Relaxed structures: Sr2Pd4SnSb3

One point defect at a time was put into Sr2Pd4SnSb3: Pd vacancy (site 1 of 3); Sb vacancy (4-fold site); Sr interstitial. The perfect cell has 30 atoms. Its lattice was held, and the atoms relaxed.

Sr2Pd4SnSb3 (P-4m2), relaxed in r2SCAN:
{"group": "P-4m2", "cell": {"a": 4.631, "c": 10.867}, "sites": [["Pd", "1a", 0, 0, 0], ["Pd", "1b", 0.5, 0.5, 0], ["Pd", "2g", 0, 0.5, 0.3699], ["Sb", "1d", 0, 0, 0.5], ["Sb", "2g", 0, 0.5, 0.1265], ["Sn", "1c", 0.5, 0.5, 0.5], ["Sr", "2g", 0, 0.5, 0.7592]]}

Sr2Pd4SnSb3 (P-4m2), relaxed in PBEsol:
{"group": "P-4m2", "cell": {"a": 4.587, "c": 10.789}, "sites": [["Pd", "1a", 0, 0, 0], ["Pd", "1b", 0.5, 0.5, 0], ["Pd", "2g", 0, 0.5, 0.3689], ["Sb", "1d", 0, 0, 0.5], ["Sb", "2g", 0, 0.5, 0.1266], ["Sn", "1c", 0.5, 0.5, 0.5], ["Sr", "2g", 0, 0.5, 0.7592]]}

A neutral Pd vacancy (site 1 of 3) in Sr2Pd4SnSb3 (P-4m2), 30-atom cell, relaxed in r2SCAN:
{"group": "C222", "cell": {"a": 6.55, "b": 19.649, "c": 10.867}, "sites": [["Pd", "2b", 0, 0.5, 0], ["Pd", "4g", 0, 0.1687, 0], ["Pd", "4g", 0, 0.3305, 0], ["Pd", "4k", 0.25, 0.25, 0.3726], ["Pd", "8l", 0.2495, 0.0826, 0.633], ["Sb", "2d", 0, 0, 0.5], ["Sb", "4h", 0, 0.3343, 0.5], ["Sb", "4k", 0.25, 0.25, 0.1296], ["Sb", "8l", 0.2497, 0.4157, 0.878], ["Sn", "2c", 0, 0.5, 0.5], ["Sn", "4h", 0, 0.1655, 0.5], ["Sr", "4k", 0.25, 0.25, 0.7576], ["Sr", "8l", 0.249, 0.0818, 0.2356]]}

A neutral Pd vacancy (site 1 of 3) in Sr2Pd4SnSb3 (P-4m2), 30-atom cell, relaxed in PBEsol:
{"group": "C222", "cell": {"a": 6.486, "b": 19.459, "c": 10.789}, "sites": [["Pd", "2b", 0, 0.5, 0], ["Pd", "4g", 0, 0.1693, 0], ["Pd", "4g", 0, 0.3312, 0], ["Pd", "4k", 0.25, 0.25, 0.3719], ["Pd", "8l", 0.2495, 0.0825, 0.6348], ["Sb", "2d", 0, 0, 0.5], ["Sb", "4h", 0, 0.3344, 0.5], ["Sb", "4k", 0.25, 0.25, 0.1299], ["Sb", "8l", 0.2465, 0.0833, 0.8792], ["Sn", "2c", 0, 0.5, 0.5], ["Sn", "4h", 0, 0.1653, 0.5], ["Sr", "4k", 0.25, 0.25, 0.758], ["Sr", "8l", 0.2488, 0.4178, 0.2366]]}

A neutral Sb vacancy (4-fold site) in Sr2Pd4SnSb3 (P-4m2), 30-atom cell, relaxed in r2SCAN:
{"group": "C222", "cell": {"a": 6.55, "b": 19.649, "c": 10.867}, "sites": [["Pd", "2a", 0, 0, 0], ["Pd", "2b", 0, 0.5, 0], ["Pd", "4g", 0, 0.1659, 0], ["Pd", "4g", 0, 0.3349, 0], ["Pd", "4k", 0.25, 0.25, 0.3709], ["Pd", "8l", 0.2384, 0.4146, 0.6301], ["Sb", "4h", 0, 0.3291, 0.5], ["Sb", "4k", 0.25, 0.25, 0.1259], ["Sb", "8l", 0.2487, 0.0826, 0.8717], ["Sn", "2c", 0, 0.5, 0.5], ["Sn", "4h", 0, 0.1605, 0.5], ["Sr", "4k", 0.25, 0.25, 0.759], ["Sr", "8l", 0.2493, 0.0824, 0.2466]]}

A neutral Sb vacancy (4-fold site) in Sr2Pd4SnSb3 (P-4m2), 30-atom cell, relaxed in PBEsol:
{"group": "C222", "cell": {"a": 6.486, "b": 19.459, "c": 10.789}, "sites": [["Pd", "2a", 0, 0, 0], ["Pd", "2b", 0, 0.5, 0], ["Pd", "4g", 0, 0.1662, 0], ["Pd", "4g", 0, 0.3345, 0], ["Pd", "4k", 0.25, 0.25, 0.3705], ["Pd", "8l", 0.2398, 0.4152, 0.631], ["Sb", "4h", 0, 0.3299, 0.5], ["Sb", "4k", 0.25, 0.25, 0.1266], ["Sb", "8l", 0.2489, 0.0828, 0.8721], ["Sn", "2c", 0, 0.5, 0.5], ["Sn", "4h", 0, 0.1605, 0.5], ["Sr", "4k", 0.25, 0.25, 0.7583], ["Sr", "8l", 0.2489, 0.0823, 0.2463]]}

A neutral Sr interstitial in Sr2Pd4SnSb3 (P-4m2), 30-atom cell, relaxed in r2SCAN:
31
Lattice="4.6313 4.6313 0 -9.2625 4.6313 0 0 0 10.8669" pbc="T T T"
Pd -0.142 4.583 0.034
Pd -4.402 4.662 0.002
Pd 2.237 2.302 0.15
Pd -9.2 4.688 0.075
Sb -6.736 4.473 1.186
Sb 2.215 4.779 1.195
Sb -2.29 4.638 1.586
Sr 0.009 6.939 2.696
Sr -4.02 7.041 2.697
Sr -0.636 2.256 2.79
Sn -6.965 6.924 2.797
Pd -6.828 4.575 3.993
Pd 2.21 4.656 3.989
Pd -2.341 4.636 4.231
Sn -2.493 2.257 5.514
Sn -2.204 6.997 5.517
Sb -4.632 9.25 5.479
Sb -0.008 4.593 5.578
Sb -4.641 4.669 5.614
Sr -6.95 6.941 5.881
Pd -0.308 2.26 6.975
Pd -0.028 6.936 6.984
Pd -4.357 7.008 7.049
Sr -2.318 4.635 8.249
Sr -6.92 4.487 8.481
Sr 2.301 4.775 8.474
Sb 0.046 2.321 9.512
Sb 0.01 6.936 9.598
Sb -4.726 6.985 9.599
Pd -2.274 2.536 10.83
Pd -2.343 6.725 10.814

A neutral Sr interstitial in Sr2Pd4SnSb3 (P-4m2), 30-atom cell, relaxed in PBEsol:
31
Lattice="4.5865 4.5865 0 -9.173 4.5865 0 0 0 10.7894" pbc="T T T"
Pd -0.141 4.537 0.029
Pd 0.06 0.075 0.103
Pd 2.202 2.282 0.171
Sb -6.659 4.415 1.179
Sb 2.186 4.746 1.198
Sb -2.265 4.591 1.577
Sr -3.988 6.971 2.645
Sr -0.618 2.239 2.748
Sr 0.008 6.872 2.687
Sn -6.893 6.854 2.813
Pd -6.768 4.519 3.964
Pd 2.192 4.619 3.962
Pd -2.323 4.592 4.184
Sb -4.587 9.157 5.419
Sn -2.458 2.242 5.467
Sb -0.012 4.536 5.53
Sn -2.201 6.922 5.476
Sb -4.598 4.635 5.574
Sr -6.881 6.873 5.853
Pd -0.293 2.226 6.927
Pd -0.029 6.866 6.93
Pd -4.33 6.951 7.021
Sr -2.296 4.59 8.178
Sr -6.853 4.447 8.423
Sr 2.282 4.725 8.411
Sb 0.051 2.296 9.443
Sb 0.016 6.866 9.518
Sb -4.692 6.934 9.556
Pd -2.25 2.511 10.746
Pd -2.311 6.651 10.724
Pd -4.348 4.615 10.78
